Relaxed structures: C8H7SbTe2

Biaxial strain was applied to C8H7SbTe2 in the (001) plane. Positive strain is tensile. The atoms and the rest of the lattice relaxed, so that the only stress is the imposed one.

C8H7SbTe2 (P21), unstable to distortion according to a learned potential, relaxed in r2SCAN+D3(BJ):
{"group": "P2_1", "cell": {"a": 3.798, "b": 11.239, "c": 11.88, "beta": 97.69}, "sites": [["C", "2a", 0.251, 0.2421, 0.1564], ["C", "2a", 0.2976, 0.7721, 0.6424], ["C", "2a", 0.3033, 0.4498, 0.1046], ["C", "2a", 0.3335, 0.1462, 0.2277], ["C", "2a", 0.3797, 0.8686, 0.7128], ["C", "2a", 0.3934, 0.3558, 0.1839], ["C", "2a", 0.4049, 0.3732, 0.6904], ["C", "2a", 0.437, 0.6591, 0.671], ["H", "2a", 0.0682, 0.2306, 0.079], ["H", "2a", 0.1166, 0.7842, 0.5645], ["H", "2a", 0.1258, 0.4259, 0.0285], ["H", "2a", 0.1266, 0.0116, 0.4149], ["H", "2a", 0.211, 0.0611, 0.2039], ["H", "2a", 0.264, 0.955, 0.6901], ["H", "2a", 0.4347, 0.4179, 0.7726], ["Sb", "2a", 0.3218, 0.5095, 0.5578], ["Te", "2a", 0.1011, 0.7602, 0.3038], ["Te", "2a", 0.45, 0.6202, 0.1145]]}

C8H7SbTe2 (P21), -0.5% biaxial strain in the (001) plane, relaxed in r2SCAN+D3(BJ):
{"group": "P2_1", "cell": {"a": 3.776, "b": 11.19, "c": 11.917, "beta": 97.22}, "sites": [["C", "2a", 0.2477, 0.2413, 0.1575], ["C", "2a", 0.3021, 0.4494, 0.1041], ["C", "2a", 0.3027, 0.773, 0.6426], ["C", "2a", 0.3279, 0.1458, 0.2294], ["C", "2a", 0.3825, 0.8692, 0.7137], ["C", "2a", 0.3916, 0.3556, 0.1837], ["C", "2a", 0.411, 0.3732, 0.6893], ["C", "2a", 0.4436, 0.6595, 0.6699], ["H", "2a", 0.0649, 0.2292, 0.0807], ["H", "2a", 0.1199, 0.0115, 0.4152], ["H", "2a", 0.1218, 0.7857, 0.5653], ["H", "2a", 0.1252, 0.4248, 0.0285], ["H", "2a", 0.203, 0.0604, 0.2068], ["H", "2a", 0.265, 0.9559, 0.692], ["H", "2a", 0.4389, 0.4189, 0.7708], ["Sb", "2a", 0.3312, 0.5097, 0.5566], ["Te", "2a", 0.094, 0.7594, 0.3038], ["Te", "2a", 0.448, 0.6206, 0.1135]]}

C8H7SbTe2 (P21), -1% biaxial strain in the (001) plane, relaxed in r2SCAN+D3(BJ):
{"group": "P2_1", "cell": {"a": 3.758, "b": 11.134, "c": 12.003, "beta": 95.99}, "sites": [["C", "2a", 0.2437, 0.2403, 0.1569], ["C", "2a", 0.2918, 0.4501, 0.1043], ["C", "2a", 0.3212, 0.7743, 0.6447], ["C", "2a", 0.3215, 0.1448, 0.2286], ["C", "2a", 0.3821, 0.3558, 0.1826], ["C", "2a", 0.3983, 0.8704, 0.7158], ["C", "2a", 0.4254, 0.3717, 0.6856], ["C", "2a", 0.4578, 0.6598, 0.6713], ["H", "2a", 0.066, 0.2274, 0.0808], ["H", "2a", 0.1003, 0.0114, 0.4138], ["H", "2a", 0.1135, 0.4258, 0.0306], ["H", "2a", 0.1469, 0.788, 0.5679], ["H", "2a", 0.2004, 0.0585, 0.2064], ["H", "2a", 0.286, 0.9581, 0.6943], ["H", "2a", 0.4489, 0.416, 0.767], ["Sb", "2a", 0.3534, 0.5114, 0.5568], ["Te", "2a", 0.0789, 0.7571, 0.3089], ["Te", "2a", 0.4368, 0.6221, 0.1149]]}

C8H7SbTe2 (P21), -1% biaxial strain in the (001) plane, relaxed in rVV10:
{"group": "P2_1", "cell": {"a": 3.831, "b": 11.238, "c": 11.849, "beta": 96.74}, "sites": [["C", "2a", 0.2439, 0.2399, 0.1561], ["C", "2a", 0.2999, 0.4474, 0.0991], ["C", "2a", 0.3144, 0.7746, 0.6425], ["C", "2a", 0.321, 0.1455, 0.2304], ["C", "2a", 0.3868, 0.3547, 0.1805], ["C", "2a", 0.3907, 0.8698, 0.7161], ["C", "2a", 0.4224, 0.3729, 0.6842], ["C", "2a", 0.4548, 0.6608, 0.6681], ["H", "2a", 0.0634, 0.2266, 0.0788], ["H", "2a", 0.1038, 0.014, 0.4228], ["H", "2a", 0.1264, 0.4225, 0.0228], ["H", "2a", 0.1373, 0.7885, 0.5644], ["H", "2a", 0.1983, 0.0595, 0.2086], ["H", "2a", 0.2741, 0.957, 0.6955], ["H", "2a", 0.4495, 0.4186, 0.7666], ["Sb", "2a", 0.3456, 0.512, 0.5495], ["Te", "2a", 0.0803, 0.7581, 0.307], ["Te", "2a", 0.4426, 0.6205, 0.108]]}

C8H7SbTe2 (P21), -1.5% biaxial strain in the (001) plane, relaxed in rVV10:
{"group": "P2_1", "cell": {"a": 3.811, "b": 11.182, "c": 11.924, "beta": 96.46}, "sites": [["C", "2a", 0.2461, 0.239, 0.1566], ["C", "2a", 0.2984, 0.4475, 0.0992], ["C", "2a", 0.3154, 0.7758, 0.6432], ["C", "2a", 0.3231, 0.1447, 0.2311], ["C", "2a", 0.3873, 0.3548, 0.1804], ["C", "2a", 0.3915, 0.8709, 0.7169], ["C", "2a", 0.4214, 0.3722, 0.6827], ["C", "2a", 0.4544, 0.6611, 0.668], ["H", "2a", 0.0662, 0.225, 0.0799], ["H", "2a", 0.1043, 0.0138, 0.4221], ["H", "2a", 0.1226, 0.4222, 0.0241], ["H", "2a", 0.1396, 0.7905, 0.5655], ["H", "2a", 0.2009, 0.0581, 0.2099], ["H", "2a", 0.2768, 0.9588, 0.6967], ["H", "2a", 0.4474, 0.4181, 0.7646], ["Sb", "2a", 0.3469, 0.5123, 0.5493], ["Te", "2a", 0.0807, 0.7567, 0.3084], ["Te", "2a", 0.4413, 0.6215, 0.1077]]}

C8H7SbTe2 (P21), -1.5% biaxial strain in the (001) plane, other dimensions held, relaxed in r2SCAN+D3(BJ):
{"group": "P2_1", "cell": {"a": 3.738, "b": 11.078, "c": 11.877, "beta": 97.21}, "sites": [["C", "2a", 0.2433, 0.2402, 0.1575], ["C", "2a", 0.2933, 0.4501, 0.1025], ["C", "2a", 0.304, 0.7746, 0.642], ["C", "2a", 0.3256, 0.1445, 0.2304], ["C", "2a", 0.3857, 0.8711, 0.7142], ["C", "2a", 0.3864, 0.3561, 0.1829], ["C", "2a", 0.4079, 0.3718, 0.6865], ["C", "2a", 0.4442, 0.6596, 0.6685], ["H", "2a", 0.0585, 0.2272, 0.0806], ["H", "2a", 0.1102, 0.4254, 0.0277], ["H", "2a", 0.1219, 0.7884, 0.5645], ["H", "2a", 0.1236, 0.0104, 0.4168], ["H", "2a", 0.2007, 0.0579, 0.2083], ["H", "2a", 0.2692, 0.959, 0.693], ["H", "2a", 0.4364, 0.4184, 0.768], ["Sb", "2a", 0.3315, 0.5097, 0.5534], ["Te", "2a", 0.0954, 0.7564, 0.3054], ["Te", "2a", 0.4481, 0.6222, 0.1115]]}

C8H7SbTe2 (P21), -1.5% biaxial strain in the (001) plane, other dimensions held, relaxed in rVV10:
{"group": "P2_1", "cell": {"a": 3.811, "b": 11.182, "c": 11.698, "beta": 98.17}, "sites": [["C", "2a", 0.2419, 0.2398, 0.1575], ["C", "2a", 0.2947, 0.7749, 0.6389], ["C", "2a", 0.2999, 0.4469, 0.0972], ["C", "2a", 0.3249, 0.1452, 0.2333], ["C", "2a", 0.3773, 0.8704, 0.7138], ["C", "2a", 0.3901, 0.3549, 0.1813], ["C", "2a", 0.401, 0.3736, 0.6856], ["C", "2a", 0.4391, 0.6606, 0.6642], ["H", "2a", 0.0528, 0.2264, 0.0794], ["H", "2a", 0.1079, 0.7888, 0.5601], ["H", "2a", 0.1201, 0.4213, 0.0198], ["H", "2a", 0.1315, 0.0135, 0.427], ["H", "2a", 0.1978, 0.059, 0.2117], ["H", "2a", 0.2562, 0.9578, 0.6937], ["H", "2a", 0.4333, 0.4221, 0.768], ["Sb", "2a", 0.319, 0.5099, 0.5453], ["Te", "2a", 0.1004, 0.7581, 0.3023], ["Te", "2a", 0.4547, 0.6199, 0.1035]]}
